Relaxed structures: CoNiSi4

Films of CoNiSi4 with (100) faces were cut to different thicknesses. Each has the bulk's composition, and bare surfaces. Indices refer to the conventional cell of the ordered crystal (C2/m). On the cubic axes of the simpler crystal in which Co and Ni aren't told apart, (100) is of the type {111}. The in-plane lattice was held at the bulk's, and all atoms relaxed.

CoNiSi4 (C2/m), relaxed in PBEsol (VASP):
{"group": "C2/m", "cell": {"a": 12.509, "b": 3.77, "c": 6.535, "beta": 100.12}, "sites": [["Co", "4i", 0.1243, 0, 0.3726], ["Ni", "4i", 0.1257, 0.5, 0.8752], ["Si", "4i", 0.0624, 0, 0.6829], ["Si", "4i", 0.0626, 0.5, 0.19], ["Si", "4i", 0.1868, 0, 0.0655], ["Si", "4i", 0.1882, 0.5, 0.5581]]}

The (100) surface of CoNiSi4 (C2/m), 6.2 Å film, relaxed in PBEsol (VASP):
12
Lattice="3.7697 0 0 0 6.5354 0 0 0 17.6218" pbc="T T F"
Si 1.885 1.117 6.603
Si 0 4.31 6.603
Co 0 2.166 7.275
Ni 1.885 5.439 7.266
Si 0 0.01 8.015
Si 1.885 3.246 8.053
Si 0 2.186 9.569
Si 1.885 5.422 9.607
Co 1.885 3.266 10.347
Ni 0 6.529 10.356
Si 1.885 1.122 11.019
Si 0 4.315 11.019

The (100) surface of CoNiSi4 (C2/m), 12.3 Å film, relaxed in PBEsol (VASP):
24
Lattice="3.7697 0 0 0 6.5354 0 0 0 23.7793" pbc="T T F"
Si 1.885 1.148 6.622
Si 0 4.324 6.595
Co 0 2.195 7.309
Ni 1.885 5.462 7.254
Si 0 0.03 8.002
Si 1.885 3.273 8.062
Si 0 2.217 9.585
Si 1.885 5.43 9.566
Ni 0 0.001 10.329
Co 1.885 3.294 10.381
Si 1.885 1.119 11.107
Si 0 4.35 11.131
Si 0 6.514 12.648
Si 1.885 3.21 12.672
Co 1.885 1.035 13.398
Ni 0 4.327 13.45
Si 0 2.111 14.194
Si 1.885 5.435 14.213
Si 1.885 1.056 15.717
Si 0 4.298 15.778
Co 0 2.134 16.471
Ni 1.885 5.402 16.525
Si 0 0.005 17.184
Si 1.885 3.18 17.157

The (100) surface of CoNiSi4 (C2/m), 18.5 Å film, relaxed in PBEsol (VASP):
36
Lattice="3.7697 0 0 0 6.5354 0 0 0 29.9369" pbc="T T F"
Si 1.885 1.116 6.61
Si 0 4.294 6.589
Ni 1.885 5.429 7.247
Co 0 2.16 7.294
Si 0 6.533 8.004
Si 1.885 3.238 8.054
Si 0 2.194 9.568
Si 1.885 5.409 9.559
Ni 0 6.518 10.342
Co 1.885 3.27 10.377
Si 1.885 1.102 11.116
Si 0 4.327 11.119
Si 1.885 3.221 12.661
Si 0 6.53 12.653
Co 1.885 1.052 13.425
Ni 0 4.335 13.451
Si 0 2.122 14.201
Si 1.885 5.444 14.179
Si 1.885 1.103 15.736
Si 0 4.317 15.758
Co 0 2.173 16.512
Ni 1.885 5.425 16.485
Si 0 0.005 17.275
Si 1.885 3.23 17.284
Si 0 2.123 18.821
Si 1.885 5.434 18.818
Ni 1.885 3.243 19.595
Co 0 6.491 19.56
Si 1.885 1.031 20.369
Si 0 4.352 20.377
Si 1.885 3.227 21.933
Si 0 6.523 21.882
Co 1.885 1.066 22.643
Ni 0 4.331 22.69
Si 0 2.11 23.326
Si 1.885 5.467 23.348
